Relaxed structures: BaCaAsF

Films of BaCaAsF were cut with (100) or (101) faces. Each has the bulk's composition, and bare surfaces. Indices refer to the conventional cell of the ordered crystal (P4/nmm). The in-plane lattice was held at the bulk's, and all atoms relaxed.

BaCaAsF (P4/nmm), relaxed in HSE06 (VASP):
{"group": "P4/nmm", "origin": 2, "cell": {"a": 4.746, "c": 9.577}, "sites": [["As", "2c", 0.25, 0.25, 0.1778], ["Ba", "2c", 0.25, 0.25, 0.6319], ["Ca", "2a", 0.25, 0.75, 0], ["F", "2b", 0.25, 0.75, 0.5]]}

BaCaAsF (P4/nmm), relaxed in PBEsol (GPAW):
{"group": "P4/nmm", "origin": 2, "cell": {"a": 4.714, "c": 9.388}, "sites": [["As", "2c", 0.25, 0.25, 0.1808], ["Ba", "2c", 0.25, 0.25, 0.6318], ["Ca", "2a", 0.25, 0.75, 0], ["F", "2b", 0.25, 0.75, 0.5]]}

BaCaAsF (P4/nmm), relaxed in r2SCAN (VASP):
{"group": "P4/nmm", "origin": 2, "cell": {"a": 4.758, "c": 9.46}, "sites": [["As", "2c", 0.25, 0.25, 0.1792], ["Ba", "2c", 0.25, 0.25, 0.63], ["Ca", "2a", 0.25, 0.75, 0], ["F", "2b", 0.25, 0.75, 0.5]]}

The (100) surface of BaCaAsF (P4/nmm), 9.4 Å film, relaxed in HSE06 (VASP):
16
Lattice="4.7456 0 0 0 9.5758 0 0 0 20.0607" pbc="T T F"
Ca 0 8.81 6.133
As 2.373 7.363 6.638
F 0 4.29 6.765
Ba 2.373 3.372 6.894
As 0 1.273 8.377
Ba 0 6.001 8.678
Ca 2.373 9.281 8.792
F 2.373 4.663 9.024
F 0 4.913 11.037
Ca 0 0.295 11.268
Ba 2.373 3.575 11.383
As 2.373 8.302 11.683
Ba 0 6.204 13.166
F 2.373 5.286 13.296
As 0 2.213 13.422
Ca 2.373 0.766 13.928

The (100) surface of BaCaAsF (P4/nmm), 9.4 Å film, relaxed in PBEsol (GPAW):
16
Lattice="4.7147 0 0 0 9.3866 0 0 0 20.0607" pbc="T T F"
Ca 0 8.759 6.169
As 2.357 7.312 6.656
F 0 4.386 6.834
Ba 2.357 3.504 6.88
As 0 1.393 8.472
Ba 0 6.033 8.822
Ca 2.357 9.21 8.786
F 2.357 4.708 9.041
F 0 4.679 11.02
Ba 2.357 3.353 11.239
Ca 0 0.177 11.275
As 2.357 7.994 11.588
F 2.357 5.001 13.227
Ba 0 5.883 13.181
As 0 2.074 13.405
Ca 2.357 0.628 13.892

The (100) surface of BaCaAsF (P4/nmm), 9.4 Å film, relaxed in r2SCAN (VASP):
16
Lattice="4.7581 0 0 0 9.4588 0 0 0 20.0607" pbc="T T F"
Ca 0 8.8 6.141
As 2.379 7.361 6.63
Ba 2.379 3.559 6.85
F 0 4.414 6.83
As 0 1.383 8.456
Ba 0 6.067 8.818
Ca 2.379 9.277 8.774
F 2.379 4.739 9.038
F 0 4.719 11.022
Ba 2.379 3.392 11.243
Ca 0 0.182 11.287
As 2.379 8.076 11.605
F 2.379 5.044 13.231
Ba 0 5.9 13.211
As 0 2.097 13.43
Ca 2.379 0.659 13.919
